Crystal record: U2NiZnSn2 (P-6m2)

The starting structure is that of UCuSn (P6_3/mmc), with Cu replaced by equal parts of Ni and Zn in one ordered arrangement.

Method
We optimised the atoms and lattice with plane-wave PBEsol in our DFT code, keeping the symmetry. For comparison we relaxed it with the machine-learned potential PET-OMat-S.

Computing times, on virtual CPUs of a shared AMD EPYC server
Method | k-points | One run
PBEsol (our DFT code) | 9×9×6 | 54 s on 8 CPUs
r2SCAN (VASP) | 9×9×6 | not given
TM (VASP) | 9×9×6 | not given
HSE06 (our DFT code) | 9×9×6 | 5.1 min on 16 CPUs
HSE12s (our DFT code) | 9×9×6 | 8.4 min on 16 CPUs
PET-OMat-S | n/a | under 1 s on 1 CPU
One run is the wall time to compute the 6-atom cell from scratch, at fixed geometry with those k-points, plus any analysis of its bands, orbitals and charges, which differs between methods.

Several 5f metals to which DFT gives moments, such as δ-Pu and UAl2, really have no magnetic order. Spin-orbit coupling is left out of the properties listed below, though it is strong in a 5f shell. Spin-orbit coupling splits 5f bands by about 1 eV, so the gaps, masses and densities of states of a method without it are rough. PBEsol: Without a Hubbard U, the 5f levels lie too near the Fermi level, and PBEsol's volumes for magnetic 5f compounds are typically 4 to 5% below the measured ones. The density of states is a broadened average over interpolated bands, and can be 20% or more from the value at the Fermi level itself. Bulk U2NiZnSn2 was computed with parallel spins. At its relaxed geometry under PBEsol, the lower of two antiparallel starts ends about 15 meV per magnetic atom higher, and no other order was tried.

Structure
{"space_group": "P-6m2 (No. 187)", "abc_angstrom": [4.825, 4.825, 5.723], "angles": [90, 90, 120], "sites": [["Ni", "1d", 0.3333, 0.6667, 0.5], ["Zn", "1e", 0.6667, 0.3333, 0], ["Sn", "1f", 0.6667, 0.3333, 0.5], ["Sn", "1c", 0.3333, 0.6667, 0], ["U", "2g", 0, 0, 0.2665]]}

Stability
At 0 K, PBEsol finds no imaginary vibration at the zone centre.

Properties
Method | Formation energy (eV/atom) | Bulk modulus (GPa) | Density of states within 0.4 eV of E_F (states/eV per atom) | Shear modulus (GPa)
PBEsol | −0.062 | 100 | 1.57 | 42
PET-OMat-S | −0.106 | 86 | n/a | 40

The hybrid HSE12s in our DFT code disagrees on the density of states within 0.4 eV of E_F, giving 0.50 states/eV per atom. The hybrid HSE06 in our DFT code disagrees on the density of states within 0.4 eV of E_F, giving 0.54 states/eV per atom.